Relaxed structures: ScInAlN3

One point defect at a time was put into ScInAlN3: N vacancy (site 1 of 2); Al-on-In antisite. The perfect cell has 36 atoms. Its lattice was held, and the atoms relaxed.

ScInAlN3 (C2/c), relaxed in r2SCAN:
{"group": "C2/c", "cell": {"a": 5.455, "b": 9.355, "c": 5.397, "beta": 109.18}, "sites": [["Al", "4e", 0, 0.0771, 0.25], ["In", "4e", 0, 0.4159, 0.25], ["N", "4d", 0.25, 0.25, 0.5], ["N", "8f", 0.2209, 0.0797, 0.0086], ["Sc", "4e", 0, 0.2494, 0.75]]}

ScInAlN3 (C2/c), relaxed in PBEsol:
{"group": "C2/c", "cell": {"a": 5.448, "b": 9.31, "c": 5.394, "beta": 109.36}, "sites": [["Al", "4e", 0, 0.0785, 0.25], ["In", "4e", 0, 0.4164, 0.25], ["N", "4d", 0.25, 0.25, 0.5], ["N", "8f", 0.2206, 0.0805, 0.0086], ["Sc", "4e", 0, 0.2497, 0.75]]}

ScInAlN3 (C2/c), relaxed in r2SCAN+D3(BJ):
{"group": "C2/c", "cell": {"a": 5.436, "b": 9.319, "c": 5.379, "beta": 109.2}, "sites": [["Al", "4e", 0, 0.0775, 0.25], ["In", "4e", 0, 0.416, 0.25], ["N", "4d", 0.25, 0.25, 0.5], ["N", "8f", 0.2209, 0.0798, 0.0084], ["Sc", "4e", 0, 0.2496, 0.75]]}

A neutral N vacancy (site 1 of 2) in ScInAlN3 (C2/c), 36-atom cell, relaxed in r2SCAN:
35
Lattice="0.9318 -4.6777 5.1015 0.9318 4.6777 5.1015 -7.2499 0 5.0653" pbc="T T T"
N -1.947 0.743 2.478
In -4.113 0.776 3.839
Al -1.461 -0.728 3.926
N -0.42 -2.317 5.09
N -3.053 -0.766 5.089
N -0.242 3.975 5.07
N -0.659 0.755 5.21
N -3.088 2.241 5.16
Al 0.371 -3.797 6.15
Al -2.363 0.645 6.273
Sc 0.471 2.267 6.303
Sc -2.293 -2.35 6.398
In -5.158 -0.852 6.427
In 0.502 -0.765 6.367
Sc -4.954 2.308 6.364
In -2.209 3.866 6.379
N -3.798 0.769 7.585
N -3.942 -2.263 7.732
N -1.478 -0.744 7.699
N -1.12 2.566 7.791
In -5.973 0.651 8.776
Sc -5.796 -2.333 8.886
Sc -0.425 -2.329 8.899
Al -3.16 -0.692 8.85
In -0.434 0.807 8.872
Sc -3.186 2.322 8.932
Al -5.873 3.863 8.867
N -5.025 2.318 10.036
N -5.139 -3.9 10.227
N -4.697 -0.775 10.17
N -2.382 0.753 10.256
Al -4.041 0.588 11.411
N -5.639 0.791 12.63
N -5.817 -2.236 12.76
N -3.259 -0.726 12.764

A neutral N vacancy (site 1 of 2) in ScInAlN3 (C2/c), 36-atom cell, relaxed in PBEsol:
35
Lattice="0.9221 -4.6549 5.0914 0.9221 4.6549 5.0914 -7.2497 0 5.0689" pbc="T T T"
N -1.95 0.738 2.481
In -4.107 0.759 3.835
Al -1.454 -0.735 3.926
N -0.431 -2.288 5.069
N -3.057 -0.767 5.089
N -3.12 2.277 5.114
N -0.237 3.947 5.063
N -0.677 0.77 5.201
Al 0.385 -3.754 6.176
Al -2.355 0.641 6.289
Sc 0.447 2.259 6.292
Sc -2.301 -2.346 6.385
In -5.156 -0.832 6.428
In 0.496 -0.749 6.352
Sc -4.954 2.304 6.362
In -2.219 3.854 6.374
N -3.806 0.77 7.576
N -3.979 -2.293 7.689
N -1.496 -0.749 7.677
N -1.15 2.536 7.769
In -5.968 0.641 8.774
Sc -5.801 -2.327 8.89
Sc -0.442 -2.312 8.882
Al -3.149 -0.721 8.876
In -0.442 0.794 8.864
Sc -3.194 2.309 8.92
Al -5.88 3.855 8.864
N -5.022 2.28 10.058
N -5.147 -3.879 10.206
N -4.713 -0.773 10.158
N -2.388 0.749 10.234
Al -4.06 0.647 11.401
N -5.666 0.792 12.633
N -5.847 -2.259 12.723
N -3.294 -0.737 12.752

A neutral N vacancy (site 1 of 2) in ScInAlN3 (C2/c), 36-atom cell, relaxed in r2SCAN+D3(BJ):
35
Lattice="0.9276 -4.6597 5.0834 0.9276 4.6597 5.0834 -7.226 0 5.0488" pbc="T T T"
N -1.945 0.737 2.475
In -4.097 0.77 3.823
Al -1.452 -0.727 3.91
N -0.42 -2.306 5.073
N -3.042 -0.761 5.072
N -3.088 2.249 5.129
N -0.237 3.957 5.055
N -0.658 0.759 5.191
Al 0.382 -3.774 6.147
In 0.498 -0.758 6.344
Al -2.349 0.643 6.259
Sc -4.937 2.303 6.341
Sc 0.467 2.266 6.286
Sc -2.283 -2.343 6.373
In -5.135 -0.844 6.403
In -2.204 3.854 6.358
N -3.791 0.763 7.558
N -3.939 -2.266 7.692
N -1.475 -0.741 7.667
N -1.129 2.546 7.761
In -5.954 0.645 8.748
Al -3.144 -0.699 8.83
In -0.43 0.801 8.846
Al -5.853 3.859 8.836
Sc -5.783 -2.319 8.856
Sc -0.424 -2.319 8.871
Sc -3.173 2.312 8.898
N -5 2.293 10.017
N -4.69 -0.768 10.132
N -5.12 -3.89 10.184
N -2.371 0.747 10.216
Al -4.034 0.612 11.368
N -5.629 0.781 12.597
N -5.806 -2.246 12.705
N -3.257 -0.727 12.72

A neutral Al-on-In antisite in ScInAlN3 (C2/c), 36-atom cell, relaxed in r2SCAN:
36
Lattice="0.9318 -4.6777 5.1015 0.9318 4.6777 5.1015 -7.2499 0 5.0653" pbc="T T T"
Al -0.376 0.663 1.379
N -2.063 0.741 2.493
N 0.373 -0.689 2.638
Sc -1.335 2.335 3.824
Al -1.24 -0.662 3.903
N -0.488 -2.226 5.02
N -2.986 -0.73 5.038
N -0.436 0.761 5.048
N -0.246 3.938 5.069
N -3.099 2.218 5.177
In -4.995 -0.81 6.338
Sc -2.244 -2.307 6.362
In 0.506 -0.81 6.386
Al -2.244 0.786 6.362
Sc -4.966 2.308 6.37
Sc 0.478 2.308 6.354
In -2.244 3.893 6.362
N -1.39 2.218 7.547
N -4.001 -2.226 7.704
N -1.503 -0.73 7.685
N -4.052 0.761 7.676
N -6.737 2.231 7.675
Al -3.248 -0.662 8.821
In -3.143 -3.877 8.889
Sc -5.869 -2.314 8.894
Al -5.869 0.822 8.894
In -0.414 0.8 8.936
Sc -3.154 2.335 8.9
N -4.862 -0.689 10.086
N -5.001 2.231 10.114
N -5.138 -3.94 10.215
N -2.425 0.741 10.231
Al -4.113 0.663 11.345
N -5.668 0.738 12.676
N -3.311 -0.74 12.756
Al -4.937 -0.724 13.996

A neutral Al-on-In antisite in ScInAlN3 (C2/c), 36-atom cell, relaxed in PBEsol:
36
Lattice="0.9221 -4.6549 5.0914 0.9221 4.6549 5.0914 -7.2497 0 5.0689" pbc="T T T"
Al -0.392 0.693 1.352
N -2.068 0.747 2.495
N 0.365 -0.684 2.638
Sc -1.342 2.326 3.82
Al -1.262 -0.674 3.878
N -0.475 -2.25 5.042
N -2.984 -0.734 5.033
N -0.462 0.761 5.049
N -0.255 3.91 5.063
N -3.117 2.231 5.156
In -5.005 -0.798 6.338
Sc 0.466 2.302 6.346
Sc -2.252 -2.306 6.355
In 0.501 -0.798 6.371
Al -2.252 0.774 6.355
Sc -4.97 2.302 6.363
N -1.388 2.231 7.554
N -4.029 -2.25 7.668
N -1.521 -0.734 7.676
N -4.043 0.761 7.66
N -6.735 2.232 7.684
Al -3.242 -0.674 8.832
In -3.159 -3.866 8.883
Sc -5.877 -2.306 8.889
Al -5.877 0.805 8.889
In -0.424 0.789 8.918
Sc -3.163 2.326 8.889
N -4.87 -0.684 10.071
N -5.019 2.232 10.095
N -5.146 -3.912 10.205
N -2.437 0.747 10.214
In -1.33 -0.774 11.446
Al -4.112 0.693 11.357
N -3.327 -0.745 12.738
N -5.686 0.743 12.665
Al -4.955 -0.759 13.981

A neutral Al-on-In antisite in ScInAlN3 (C2/c), 36-atom cell, relaxed in r2SCAN+D3(BJ):
36
Lattice="0.9276 -4.6597 5.0834 0.9276 4.6597 5.0834 -7.226 0 5.0488" pbc="T T T"
Al -0.382 0.673 1.363
N -2.06 0.74 2.487
N 0.371 -0.683 2.631
Sc -1.332 2.327 3.811
Al -1.245 -0.665 3.881
N -0.478 -2.234 5.015
N -2.975 -0.728 5.022
N -0.445 0.756 5.035
N -0.248 3.922 5.053
N -3.096 2.221 5.151
Sc -2.238 -2.304 6.34
In -4.98 -0.804 6.317
Al -2.238 0.779 6.34
Sc -4.951 2.302 6.345
Sc 0.475 2.302 6.334
In -2.238 3.88 6.34
In 0.504 -0.804 6.363
N -1.38 2.221 7.529
N -4.031 0.756 7.644
N -3.998 -2.234 7.664
N -1.501 -0.728 7.658
N -6.712 2.228 7.654
Al -3.231 -0.665 8.799
In -3.135 -3.865 8.86
Sc -5.851 -2.307 8.864
Al -5.851 0.813 8.864
In -0.413 0.794 8.903
Sc -3.144 2.327 8.868
N -4.846 -0.683 10.049
N -4.989 2.228 10.074
N -5.12 -3.923 10.179
N -2.416 0.74 10.193
Al -4.094 0.673 11.317
N -5.654 0.736 12.633
N -3.3 -0.738 12.71
Al -4.923 -0.736 13.948
